Relaxed structures: LaCo4Al

In LaCo4Al, one Al atom in 6 was replaced by Zn or Ge. All runs used one cell of 36 atoms, in which the atoms and the lattice relaxed.

LaCo4Al (P-6m2), spin-polarized, relaxed in r2SCAN:
{"group": "P-6m2", "cell": {"a": 5.223, "c": 3.85}, "sites": [["Al", "1e", "2/3", "1/3", 0], ["Co", "1c", "1/3", "2/3", 0], ["Co", "3k", 0.0092, 0.5046, 0.5], ["La", "1a", 0, 0, 0]]}

LaCo4Al (P-6m2), spin-polarized, relaxed in r2SCAN+rVV10:
{"group": "P-6m2", "cell": {"a": 5.198, "c": 3.839}, "sites": [["Al", "1e", "2/3", "1/3", 0], ["Co", "1c", "1/3", "2/3", 0], ["Co", "3k", 0.0089, 0.5045, 0.5], ["La", "1a", 0, 0, 0]]}

Zn substituting for Al in LaCo4Al (P-6m2), 1 in 6, spin-polarized, relaxed in r2SCAN:
{"group": "R32", "cell": {"a": 9.018, "c": 23.195}, "sites": [["Al", "3a", 0, 0, 0], ["Al", "6c", 0, 0, 0.1662], ["Al", "6c", 0, 0, 0.3332], ["Co", "9d", 0, 0.3342, 0], ["Co", "9e", 0, 0.3429, 0.5], ["Co", "18f", 0.0003, 0.1718, 0.5838], ["Co", "18f", 0.0008, 0.1719, 0.9168], ["Co", "18f", 0.0011, 0.1706, 0.7502], ["La", "9d", 0, 0.6667, 0], ["La", "9e", 0, 0.6745, 0.5], ["Zn", "3b", 0, 0, 0.5]]}

Zn substituting for Al in LaCo4Al (P-6m2), 1 in 6, spin-polarized, relaxed in PBEsol:
{"group": "R32", "cell": {"a": 8.837, "c": 22.975}, "sites": [["Al", "3a", 0, 0, 0], ["Al", "6c", 0, 0, 0.1667], ["Al", "6c", 0, 0, 0.3341], ["Co", "9d", 0, 0.3333, 0], ["Co", "9e", 0, 0.3426, 0.5], ["Co", "18f", 0.0001, 0.1724, 0.4167], ["Co", "18f", 0.0014, 0.1708, 0.7497], ["Co", "18f", 0.0015, 0.1713, 0.9167], ["La", "9d", 0, 0.6665, 0], ["La", "9e", 0, 0.6735, 0.5], ["Zn", "3b", 0, 0, 0.5]]}

Zn substituting for Al in LaCo4Al (P-6m2), 1 in 6, spin-polarized, relaxed in r2SCAN+rVV10:
{"group": "R32", "cell": {"a": 8.976, "c": 23.125}, "sites": [["Al", "3a", 0, 0, 0], ["Al", "6c", 0, 0, 0.1663], ["Al", "6c", 0, 0, 0.3332], ["Co", "9d", 0, 0.3338, 0], ["Co", "9e", 0, 0.3426, 0.5], ["Co", "18f", 0.0001, 0.1713, 0.5837], ["Co", "18f", 0.0009, 0.1717, 0.9167], ["Co", "18f", 0.0011, 0.1707, 0.7502], ["La", "9d", 0, 0.6665, 0], ["La", "9e", 0, 0.6746, 0.5], ["Zn", "3b", 0, 0, 0.5]]}

Zn substituting for Al in LaCo4Al (P-6m2), 1 in 6, spin-polarized, relaxed in HSE06 (doubtful):
{"group": "R32", "cell": {"a": 9.516, "c": 23.219}, "sites": [["Al", "3a", 0, 0, 0], ["Al", "6c", 0, 0, 0.1703], ["Al", "6c", 0, 0, 0.3327], ["Co", "9d", 0, 0.3056, 0], ["Co", "9e", 0, 0.3455, 0.5], ["Co", "18f", 0.0032, 0.1718, 0.5852], ["Co", "18f", 0.0076, 0.1726, 0.9145], ["Co", "18f", 0.0148, 0.1834, 0.747], ["La", "9d", 0, 0.6544, 0], ["La", "9e", 0, 0.682, 0.5], ["Zn", "3b", 0, 0, 0.5]]}

Ge substituting for Al in LaCo4Al (P-6m2), 1 in 6, spin-polarized, relaxed in r2SCAN:
{"group": "R32", "cell": {"a": 9.067, "c": 23.049}, "sites": [["Al", "3a", 0, 0, 0], ["Al", "6c", 0, 0, 0.166], ["Al", "6c", 0, 0, 0.335], ["Co", "9d", 0, 0.3363, 0], ["Co", "9e", 0, 0.3443, 0.5], ["Co", "18f", 0, 0.1728, 0.5821], ["Co", "18f", 0.001, 0.1696, 0.7496], ["Co", "18f", 0.0011, 0.1727, 0.9171], ["Ge", "3b", 0, 0, 0.5], ["La", "9d", 0, 0.6673, 0], ["La", "9e", 0, 0.6698, 0.5]]}

Ge substituting for Al in LaCo4Al (P-6m2), 1 in 6, spin-polarized, relaxed in PBEsol:
{"group": "R32", "cell": {"a": 8.877, "c": 22.793}, "sites": [["Al", "3a", 0, 0, 0], ["Al", "6c", 0, 0, 0.167], ["Al", "6c", 0, 0, 0.3365], ["Co", "9d", 0, 0.3334, 0], ["Co", "9e", 0, 0.3494, 0.5], ["Co", "18f", 0.0004, 0.174, 0.419], ["Co", "18f", 0.0012, 0.1698, 0.7488], ["Co", "18f", 0.0015, 0.1713, 0.917], ["Ge", "3b", 0, 0, 0.5], ["La", "9d", 0, 0.6661, 0], ["La", "9e", 0, 0.6708, 0.5]]}

Ge substituting for Al in LaCo4Al (P-6m2), 1 in 6, spin-polarized, relaxed in r2SCAN+rVV10:
{"group": "R32", "cell": {"a": 9.022, "c": 22.98}, "sites": [["Al", "3a", 0, 0, 0], ["Al", "6c", 0, 0, 0.1661], ["Al", "6c", 0, 0, 0.335], ["Co", "9d", 0, 0.3361, 0], ["Co", "9e", 0, 0.3439, 0.5], ["Co", "18f", 0.0001, 0.1726, 0.4179], ["Co", "18f", 0.0008, 0.1695, 0.7496], ["Co", "18f", 0.0011, 0.1723, 0.9171], ["Ge", "3b", 0, 0, 0.5], ["La", "9d", 0, 0.6672, 0], ["La", "9e", 0, 0.6696, 0.5]]}
